Trigonal Pt2ZnHgSi4 from first principles

This crystal was modelled from PtZnSn2 (P-3m1; itself made from SnCu by substitution) by replacing Sn by Si, then replacing 50% of the Zn by Hg in an ordered pattern. Its cell repeats the parent's along one axis only, so it is a superlattice, whose gap and energy can be far from those of a well-mixed alloy.

Structure relaxed by LDA in the program GPAW. Relaxed separately: the machine-learned potential SevenNet-l3i5 and PBEsol (VASP).

Computing times, on virtual CPUs of a shared server
Method | k-points | One run
LDA (GPAW) | 11×11×4 | 3.3 min on 2 CPUs
PBEsol (VASP) | 11×11×4 | not given
SevenNet-l3i5 | n/a | under 1 s on 1 CPU
One run is the wall time to compute the 8-atom cell from scratch, at fixed geometry with those k-points, plus any analysis of its bands, orbitals and charges, which differs between methods.

A machine-learned potential finds that this structure, once disturbed, distorts and gains at least 69 meV per atom. The density of states is a broadened average over interpolated bands, and can be 20% or more from the value at the Fermi level itself.

Property | Method and value
Formation energy (eV/atom) | LDA gives −0.184, SevenNet-l3i5 gives −0.248
Volume per atom (Å³) | LDA gives 17.15, SevenNet-l3i5 gives 18.59, PBEsol gives 17.59
Density of states within 0.4 eV of E_F (states/eV per atom) | LDA gives 0.36, PBEsol gives 0.37

It has no band gap in LDA.

At 0 K, SevenNet-l3i5 finds a vibration that is very soft or unstable.

The crystal is trigonal, P-3m1 (No. 164), with a = 3.907 Å, c = 10.379 Å. Its sites are Hg 1a (0, 0, 0); Zn 1b (0, 0, 1/2); Si 2d (1/3, 2/3, 0.1745), 2d (2/3, 1/3, 0.3610); Pt 2c (0, 0, 0.2617).